Relaxed structures: Ni2In2Bi

In Ni2In2Bi, one Bi atom in 6 was replaced by Si, Ag or Pb. All runs used one cell of 30 atoms, in which the atoms and the lattice relaxed.

Ni2In2Bi (P3m1), relaxed in r2SCAN:
{"group": "P3m1", "cell": {"a": 4.456, "c": 5.566}, "sites": [["Bi", "1b", "1/3", "2/3", 0.3441], ["In", "1a", 0, 0, 0.9744], ["In", "1c", "2/3", "1/3", 0.6717], ["Ni", "1b", "1/3", "2/3", 0.8561], ["Ni", "1c", "2/3", "1/3", 0.1538]]}

Ni2In2Bi (P3m1), relaxed in PBEsol:
{"group": "P3m1", "cell": {"a": 4.43, "c": 5.538}, "sites": [["Bi", "1b", "1/3", "2/3", 0.6546], ["In", "1a", 0, 0, 0.0241], ["In", "1c", "2/3", "1/3", 0.3299], ["Ni", "1b", "1/3", "2/3", 0.1424], ["Ni", "1c", "2/3", "1/3", 0.849]]}

Si substituting for Bi in Ni2In2Bi (P3m1), 1 in 6, relaxed in r2SCAN:
{"group": "P31m", "cell": {"a": 7.699, "c": 10.946}, "sites": [["Bi", "1a", 0, 0, 0.8332], ["Bi", "2b", "1/3", "2/3", 0.3282], ["Bi", "2b", "1/3", "2/3", 0.8268], ["In", "3c", 0, 0.326, 0.6598], ["In", "3c", 0, 0.3269, 0.1705], ["In", "3c", 0, 0.6606, 0.5082], ["In", "3c", 0, 0.6717, 0.0165], ["Ni", "1a", 0, 0, 0.117], ["Ni", "1a", 0, 0, 0.5397], ["Ni", "2b", "1/3", "2/3", 0.0688], ["Ni", "2b", "1/3", "2/3", 0.58], ["Ni", "3c", 0, 0.2909, 0.4091], ["Ni", "3c", 0, 0.3399, 0.9268], ["Si", "1a", 0, 0, 0.3297]]}

Si substituting for Bi in Ni2In2Bi (P3m1), 1 in 6, relaxed in PBEsol:
{"group": "P31m", "cell": {"a": 7.659, "c": 10.868}, "sites": [["Bi", "1a", 0, 0, 0.8332], ["Bi", "2b", "1/3", "2/3", 0.3272], ["Bi", "2b", "1/3", "2/3", 0.826], ["In", "3c", 0, 0.3254, 0.6607], ["In", "3c", 0, 0.3259, 0.1715], ["In", "3c", 0, 0.6598, 0.5075], ["In", "3c", 0, 0.6707, 0.0159], ["Ni", "1a", 0, 0, 0.1126], ["Ni", "1a", 0, 0, 0.5407], ["Ni", "2b", "1/3", "2/3", 0.0692], ["Ni", "2b", "1/3", "2/3", 0.5777], ["Ni", "3c", 0, 0.293, 0.4109], ["Ni", "3c", 0, 0.3388, 0.9282], ["Si", "1a", 0, 0, 0.3291]]}

Ag substituting for Bi in Ni2In2Bi (P3m1), 1 in 6, relaxed in r2SCAN:
{"group": "P31m", "cell": {"a": 7.729, "c": 10.846}, "sites": [["Ag", "1a", 0, 0, 0.3341], ["Bi", "1a", 0, 0, 0.8233], ["Bi", "2b", "1/3", "2/3", 0.3212], ["Bi", "2b", "1/3", "2/3", 0.8265], ["In", "3c", 0, 0.3174, 0.4975], ["In", "3c", 0, 0.3427, 0.0156], ["In", "3c", 0, 0.6593, 0.6636], ["In", "3c", 0, 0.699, 0.1774], ["Ni", "1a", 0, 0, 0.0607], ["Ni", "1a", 0, 0, 0.5808], ["Ni", "2b", "1/3", "2/3", 0.0749], ["Ni", "2b", "1/3", "2/3", 0.5645], ["Ni", "3c", 0, 0.6496, 0.4244], ["Ni", "3c", 0, 0.6704, 0.9305]]}

Ag substituting for Bi in Ni2In2Bi (P3m1), 1 in 6, relaxed in PBEsol:
{"group": "P31m", "cell": {"a": 7.674, "c": 10.818}, "sites": [["Ag", "1a", 0, 0, 0.6661], ["Bi", "1a", 0, 0, 0.1772], ["Bi", "2b", "1/3", "2/3", 0.1735], ["Bi", "2b", "1/3", "2/3", 0.6793], ["In", "3c", 0, 0.3006, 0.8219], ["In", "3c", 0, 0.3405, 0.336], ["In", "3c", 0, 0.6576, 0.9851], ["In", "3c", 0, 0.682, 0.5029], ["Ni", "1a", 0, 0, 0.4205], ["Ni", "1a", 0, 0, 0.9394], ["Ni", "2b", "1/3", "2/3", 0.436], ["Ni", "2b", "1/3", "2/3", 0.9249], ["Ni", "3c", 0, 0.3293, 0.0686], ["Ni", "3c", 0, 0.3492, 0.5752]]}

Pb substituting for Bi in Ni2In2Bi (P3m1), 1 in 6, relaxed in r2SCAN:
{"group": "P31m", "cell": {"a": 7.731, "c": 11.051}, "sites": [["Bi", "1a", 0, 0, 0.8297], ["Bi", "2b", "1/3", "2/3", 0.328], ["Bi", "2b", "1/3", "2/3", 0.8271], ["In", "3c", 0, 0.3304, 0.6641], ["In", "3c", 0, 0.3328, 0.166], ["In", "3c", 0, 0.6667, 0.5115], ["In", "3c", 0, 0.6673, 0.0128], ["Ni", "1a", 0, 0, 0.0806], ["Ni", "1a", 0, 0, 0.5598], ["Ni", "2b", "1/3", "2/3", 0.0712], ["Ni", "2b", "1/3", "2/3", 0.574], ["Ni", "3c", 0, 0.3335, 0.9244], ["Ni", "3c", 0, 0.3354, 0.4231], ["Pb", "1a", 0, 0, 0.3236]]}

Pb substituting for Bi in Ni2In2Bi (P3m1), 1 in 6, relaxed in PBEsol:
{"group": "P31m", "cell": {"a": 7.688, "c": 10.987}, "sites": [["Bi", "1a", 0, 0, 0.1715], ["Bi", "2b", "1/3", "2/3", 0.1733], ["Bi", "2b", "1/3", "2/3", 0.6728], ["In", "3c", 0, 0.3331, 0.988], ["In", "3c", 0, 0.3333, 0.4889], ["In", "3c", 0, 0.6675, 0.8333], ["In", "3c", 0, 0.669, 0.3351], ["Ni", "1a", 0, 0, 0.439], ["Ni", "1a", 0, 0, 0.9213], ["Ni", "2b", "1/3", "2/3", 0.4275], ["Ni", "2b", "1/3", "2/3", 0.9288], ["Ni", "3c", 0, 0.6653, 0.576], ["Ni", "3c", 0, 0.667, 0.0743], ["Pb", "1a", 0, 0, 0.6766]]}
